Relaxed structures: HfZrTi2O8

In HfZrTi2O8, every Ti atom was replaced by Si or Ge. Each began in the structure of HfZrTi2O8, and the atoms and the lattice relaxed within its symmetry.

HfZrTi2O8 (P-42m), unstable to distortion according to a learned potential, relaxed in HSE06 (VASP):
{"group": "P-42m", "cell": {"a": 4.91, "c": 5.17}, "sites": [["Hf", "1a", 0, 0, 0], ["O", "4n", 0.2483, 0.2483, 0.192], ["O", "4n", 0.2506, 0.2506, 0.6697], ["Ti", "2f", 0, 0.5, 0.5], ["Zr", "1d", 0.5, 0.5, 0]]}

HfZrTi2O8 (P-42m), unstable to distortion according to a learned potential, relaxed in PBEsol (VASP):
{"group": "P-42m", "cell": {"a": 4.914, "c": 5.13}, "sites": [["Hf", "1a", 0, 0, 0], ["O", "4n", 0.2483, 0.2483, 0.1963], ["O", "4n", 0.2503, 0.2503, 0.6747], ["Ti", "2f", 0, 0.5, 0.5], ["Zr", "1d", 0.5, 0.5, 0]]}

HfZrTi2O8 (P-42m), unstable to distortion according to a learned potential, relaxed in r2SCAN (VASP):
{"group": "P-42m", "cell": {"a": 4.93, "c": 5.179}, "sites": [["Hf", "1a", 0, 0, 0], ["O", "4n", 0.2478, 0.2478, 0.1922], ["O", "4n", 0.2509, 0.2509, 0.6713], ["Ti", "2f", 0, 0.5, 0.5], ["Zr", "1d", 0.5, 0.5, 0]]}

HfZrTi2O8 (P-42m), unstable to distortion according to a learned potential, relaxed in WC (GPAW):
{"group": "P-42m", "cell": {"a": 4.918, "c": 5.13}, "sites": [["Hf", "1a", 0, 0, 0], ["O", "4n", 0.2482, 0.2482, 0.6752], ["O", "4n", 0.2508, 0.2508, 0.1968], ["Ti", "2f", 0, 0.5, 0.5], ["Zr", "1d", 0.5, 0.5, 0]]}

HfZrSi2O8 (P-42m), unstable to distortion according to a learned potential, relaxed in HSE06 (VASP):
{"group": "P-42m", "cell": {"a": 4.656, "c": 5.62}, "sites": [["Hf", "1a", 0, 0, 0], ["O", "4n", 0.2485, 0.2485, 0.1784], ["O", "4n", 0.2505, 0.2505, 0.6247], ["Si", "2f", 0, 0.5, 0.5], ["Zr", "1d", 0.5, 0.5, 0]]}

HfZrSi2O8 (P-42m), unstable to distortion according to a learned potential, relaxed in PBEsol (VASP):
{"group": "P-42m", "cell": {"a": 4.694, "c": 5.414}, "sites": [["Hf", "1a", 0, 0, 0], ["O", "4n", 0.2485, 0.2485, 0.187], ["O", "4n", 0.2504, 0.2504, 0.6385], ["Si", "2f", 0, 0.5, 0.5], ["Zr", "1d", 0.5, 0.5, 0]]}

HfZrSi2O8 (P-42m), unstable to distortion according to a learned potential, relaxed in r2SCAN (VASP):
{"group": "P-42m", "cell": {"a": 4.666, "c": 5.621}, "sites": [["Hf", "1a", 0, 0, 0], ["O", "4n", 0.2481, 0.2481, 0.1792], ["O", "4n", 0.2506, 0.2506, 0.6259], ["Si", "2f", 0, 0.5, 0.5], ["Zr", "1d", 0.5, 0.5, 0]]}

HfZrSi2O8 (P-42m), unstable to distortion according to a learned potential, relaxed in WC (GPAW):
{"group": "P-42m", "cell": {"a": 4.701, "c": 5.413}, "sites": [["Hf", "1a", 0, 0, 0], ["O", "4n", 0.2494, 0.2494, 0.6393], ["O", "4n", 0.2506, 0.2506, 0.1868], ["Si", "2f", 0, 0.5, 0.5], ["Zr", "1d", 0.5, 0.5, 0]]}

HfZrGe2O8 (P-42m), unstable to distortion according to a learned potential, relaxed in PBEsol (VASP):
{"group": "P-42m", "cell": {"a": 4.846, "c": 5.349}, "sites": [["Ge", "2f", 0, 0.5, 0.5], ["Hf", "1a", 0, 0, 0], ["O", "4n", 0.2485, 0.2485, 0.1838], ["O", "4n", 0.25, 0.25, 0.6606], ["Zr", "1d", 0.5, 0.5, 0]]}

HfZrGe2O8 (P-42m), unstable to distortion according to a learned potential, relaxed in WC (GPAW):
{"group": "P-42m", "cell": {"a": 4.851, "c": 5.34}, "sites": [["Ge", "2f", 0, 0.5, 0.5], ["Hf", "1a", 0, 0, 0], ["O", "4n", 0.2487, 0.2487, 0.662], ["O", "4n", 0.2506, 0.2506, 0.1847], ["Zr", "1d", 0.5, 0.5, 0]]}

HfZrSi2O8 (P-42m), held on the lattice of HfZrTi2O8, relaxed in HSE06 (VASP):
{"group": "P-42m", "cell": {"a": 4.91, "c": 5.171}, "sites": [["Hf", "1a", 0, 0, 0], ["O", "4n", 0.2485, 0.2485, 0.1804], ["O", "4n", 0.2501, 0.2501, 0.6433], ["Si", "2f", 0, 0.5, 0.5], ["Zr", "1d", 0.5, 0.5, 0]]}

HfZrSi2O8 (P-42m), held on the lattice of HfZrTi2O8, relaxed in PBEsol (VASP):
{"group": "P-42m", "cell": {"a": 4.914, "c": 5.13}, "sites": [["Hf", "1a", 0, 0, 0], ["O", "4n", 0.2485, 0.2485, 0.1858], ["O", "4n", 0.2499, 0.2499, 0.6511], ["Si", "2f", 0, 0.5, 0.5], ["Zr", "1d", 0.5, 0.5, 0]]}

HfZrSi2O8 (P-42m), held on the lattice of HfZrTi2O8, relaxed in r2SCAN (VASP):
{"group": "P-42m", "cell": {"a": 4.93, "c": 5.18}, "sites": [["Hf", "1a", 0, 0, 0], ["O", "4n", 0.2482, 0.2482, 0.1803], ["O", "4n", 0.2501, 0.2501, 0.6445], ["Si", "2f", 0, 0.5, 0.5], ["Zr", "1d", 0.5, 0.5, 0]]}

HfZrSi2O8 (P-42m), held on the lattice of HfZrTi2O8, relaxed in WC (GPAW):
{"group": "P-42m", "cell": {"a": 4.918, "c": 5.13}, "sites": [["Hf", "1a", 0, 0, 0], ["O", "4n", 0.2488, 0.2488, 0.6516], ["O", "4n", 0.2506, 0.2506, 0.186], ["Si", "2f", 0, 0.5, 0.5], ["Zr", "1d", 0.5, 0.5, 0]]}
